Relaxed structures: Mg2SnSiN4

In Mg2SnSiN4, one Si atom in 4 was replaced by Al, Ge or Sb. All runs used one cell of 32 atoms, in which the atoms and the lattice relaxed.

Al substituting for Si in Mg2SnSiN4 (I-4), 1 in 4, spin-polarized, relaxed in PBE (VASP):
{"group": "I-4", "cell": {"a": 6.713, "c": 17.969}, "sites": [["Al", "2b", 0, 0, 0.5], ["Mg", "4e", 0, 0, 0.2522], ["Mg", "4f", 0, 0.5, 0.5009], ["Mg", "8g", 0.2483, 0.7507, 0.8738], ["N", "8g", 0, 0.7692, 0.5606], ["N", "8g", 0.0001, 0.7221, 0.8037], ["N", "8g", 0.0003, 0.7826, 0.0565], ["N", "8g", 0.002, 0.2833, 0.3065], ["Si", "2a", 0, 0, 0], ["Si", "2c", 0, 0.5, 0.25], ["Si", "2d", 0, 0.5, 0.75], ["Sn", "8g", 0.2463, 0.2502, 0.8742]]}

Ge substituting for Si in Mg2SnSiN4 (I-4), 1 in 4, relaxed in PBE (VASP):
{"group": "I-4", "cell": {"a": 6.721, "c": 17.913}, "sites": [["Ge", "2b", 0, 0, 0.5], ["Mg", "4e", 0, 0, 0.2519], ["Mg", "4f", 0, 0.5, 0.0001], ["Mg", "8g", 0.2479, 0.2485, 0.1266], ["N", "8g", 0.0001, 0.7696, 0.56], ["N", "8g", 0.0001, 0.7208, 0.8045], ["N", "8g", 0.0002, 0.7817, 0.0564], ["N", "8g", 0.0016, 0.2823, 0.3063], ["Si", "2a", 0, 0, 0], ["Si", "2c", 0, 0.5, 0.25], ["Si", "2d", 0, 0.5, 0.75], ["Sn", "8g", 0.2468, 0.2472, 0.8736]]}

Sb substituting for Si in Mg2SnSiN4 (I-4), 1 in 4, relaxed in PBE (VASP):
{"group": "I-4", "cell": {"a": 6.77, "c": 18.185}, "sites": [["Mg", "4e", 0, 0, 0.2548], ["Mg", "4f", 0, 0.5, 0.0007], ["Mg", "8g", 0.2435, 0.2458, 0.1295], ["N", "8g", 0.0002, 0.2456, 0.5654], ["N", "8g", 0.0008, 0.2171, 0.0566], ["N", "8g", 0.0015, 0.7235, 0.8018], ["N", "8g", 0.0028, 0.2844, 0.3063], ["Sb", "2b", 0, 0, 0.5], ["Si", "2a", 0, 0, 0], ["Si", "2c", 0, 0.5, 0.25], ["Si", "2d", 0, 0.5, 0.75], ["Sn", "8g", 0.2412, 0.7585, 0.129]]}
